Crystal record: Pt8NiAu (P4/m)

Pt8NiAu was derived from Pt4Cu (I4/m) by replacing Cu by Au, then replacing 50% of the Au by Ni in an ordered pattern.

r2SCAN: meta-GGA DFT (our DFT code), gave the structure
HSE06: hybrid DFT (our DFT code), relaxed for itself
PBEsol: plane-wave DFT (our DFT code), relaxed for itself

Computing times, on virtual CPUs of a shared AMD EPYC server
Method | k-points | One run
r2SCAN (our DFT code) | 8×5×5 | 2.7 min on 1 CPU
PBEsol (our DFT code) | 8×5×5 | 64 s on 1 CPU
SCAN (VASP) | 8×5×5 | not given
MS-B86bl (VASP) | 8×5×5 | not given
HSE06 (our DFT code) | 8×5×5 | 83 s on 12 CPUs
HISS (our DFT code) | 8×5×5 | 97 s on 12 CPUs
PBEsol+DMFT (w2dynamics) | 10×6×6 | not given
One run is the wall time to compute the 10-atom cell from scratch, at fixed geometry with those k-points, plus any analysis of its bands, orbitals and charges, which differs between methods. DMFT's k-points and times are for primitive cells, which can have fewer atoms, and one run covers its bands and all the iterations of its loop.

r2SCAN tends to overstate a metal's moments. HSE06 tends to make a metal's bands too wide and its moments too large, so a GGA is often nearer to measurement. Bulk Pt8NiAu was computed with parallel spins. At its relaxed geometry under PBEsol, the lower of two antiparallel starts ends within 15 meV per magnetic atom, so the true order is left open. That test may not hold for r2SCAN, which finds much larger moments.

The crystal is tetragonal (P4/m). Its primitive cell in fractional coordinates:
a, b, c = 3.925, 6.216, 6.216 Å; α, β, γ = 90°, 90°, 90°
Ni 0 0 0
Au 0.5 0.5 0.5
Pt 0 0.1924 0.3827
Pt 0.5 0.7031 0.9032
Pt 0.5 0.2969 0.0968
Pt 0 0.8076 0.6173
Pt 0 0.6173 0.1924
Pt 0.5 0.0968 0.7031
Pt 0.5 0.9032 0.2969
Pt 0 0.3827 0.8076

Property | Method and value
Formation energy (eV/atom) | r2SCAN gives −0.008, PBEsol gives 0.011
Spin moment per atom (μB) | r2SCAN gives 0.23, HSE06 gives 0.49, PBEsol gives 0.15
Volume per atom (Å³) | r2SCAN gives 15.16, PBEsol gives 14.82
Bulk modulus (GPa) | PBEsol gives 264

It has no band gap in r2SCAN, and the states at the Fermi level are mainly Pt d. It has none in HSE06 or HISS either. With 10×6×6 k-points in place of 8×5×5, r2SCAN gives a spin moment per atom of 0.27 μB. Dynamical mean-field theory (PBEsol+DMFT in w2dynamics; U = 8.5 eV and J = 0.93 eV on Ni d) describes the paramagnet at 600 K. Such results depend on U and J. The paramagnet is a Fermi liquid. It has a mass enhancement of 1.2 and no large unscreened d moment.

At 0 K, r2SCAN finds no imaginary vibration at the zone centre. Its r2SCAN energy of mixing from Pt4Au and Pt4Ni in the I4/m structure is −6 meV/atom.